Crystal record: Co3Ni7 (C2/m)

The starting structure is a calculated one from the Alexandria database (agm003291087).

The geometry is from PBEsol (VASP, 500 eV cutoff) under symmetry constraints. Single-point runs followed with OFR2 (VASP). Values from the machine-learned potential PET-OMat-S follow a separate relaxation.

Computing times, on virtual CPUs of a shared Intel Xeon server
Method | k-points | One run
PBEsol (VASP) | 9×9×6 | not given
OFR2 (VASP) | 9×9×6 | not given
PET-OMat-S | n/a | under 1 s on 1 CPU
PBEsol+DMFT (w2dynamics) | 10×8×10 | 28 min on 16 CPUs
One run is the wall time to compute the 10-atom cell from scratch, at fixed geometry with those k-points, plus any analysis of its bands, orbitals and charges, which differs between methods. DMFT's k-points and times are for primitive cells, which can have fewer atoms, and one run covers its bands and all the iterations of its loop.

OFR2 is an orbital-free form of r2SCAN, made for metals, which takes the density's Laplacian in place of the kinetic energy density. The density of states is a broadened average over interpolated bands, and can be 20% or more from the value at the Fermi level itself. The spins were started parallel, and another order may lie lower.

The crystal is monoclinic (C2/m). Its primitive cell in extended XYZ format, in Å:
10
Lattice="6.2445 -1.724 -0.0136 6.2445 1.724 -0.0136 -0.9069 0 4.8271" pbc="T T T"
Co 0 0 0
Co 1.992 0 2.883
Co 9.59 0 1.917
Ni -0.453 0 2.414
Ni 2.402 0 0.472
Ni 9.18 0 4.328
Ni 4.359 0 3.374
Ni 7.223 0 1.426
Ni 4.823 0 0.965
Ni 6.759 0 3.835

Property | PBEsol | PET-OMat-S | OFR2
Formation energy (eV/atom) | 0.004 | 0.003 | n/a
Spin moment per atom (μB) | 0.96 | n/a | 0.99
Volume per atom (Å³) | 10.39 | 10.79 | n/a
Bulk modulus (GPa) | n/a | 191 | n/a
Density of states at E_F (states/eV per atom) | 1.27 | n/a | 1.16

It has no band gap in PBEsol, and the states at the Fermi level are mainly Ni d and Co d. Dynamical mean-field theory (PBEsol+DMFT in w2dynamics; U = 7.3 eV and J = 0.88 eV on Co d; U = 8.5 eV and J = 0.93 eV on Ni d) describes the paramagnet at 600 K. Such results depend on U and J. The paramagnet is a metal whose quasiparticles are damped, so its mass enhancement is rough. It has a mass enhancement of 2.6 and unscreened d moments of up to 1.3 μB.

At 0 K, PET-OMat-S finds no imaginary vibration in a supercell of 80 atoms.